Relaxed structures: ZrO2

In ZrO2, every Zr atom was replaced by Sn or Hf. Each began in the structure of ZrO2, and the atoms and the lattice relaxed within its symmetry.

ZrO2 (Fm-3m), unstable to distortion according to a learned potential, relaxed in LAK (VASP):
{"group": "Fm-3m", "cell": {"a": 5.137}, "sites": [["O", "8c", 0.25, 0.25, 0.25], ["Zr", "4a", 0, 0, 0]]}

SnO2 (Fm-3m), unstable to distortion according to a learned potential, relaxed in LAK (VASP):
{"group": "Fm-3m", "cell": {"a": 5.103}, "sites": [["O", "8c", 0.25, 0.25, 0.25], ["Sn", "4a", 0, 0, 0]]}

SnO2 (Fm-3m), held on the lattice of ZrO2, relaxed in r2SCAN (VASP):
{"group": "Fm-3m", "cell": {"a": 5.092}, "sites": [["O", "8c", 0.25, 0.25, 0.25], ["Sn", "4a", 0, 0, 0]]}

SnO2 (Fm-3m), held on the lattice of ZrO2, relaxed in LAK (VASP):
{"group": "Fm-3m", "cell": {"a": 5.137}, "sites": [["O", "8c", 0.25, 0.25, 0.25], ["Sn", "4a", 0, 0, 0]]}
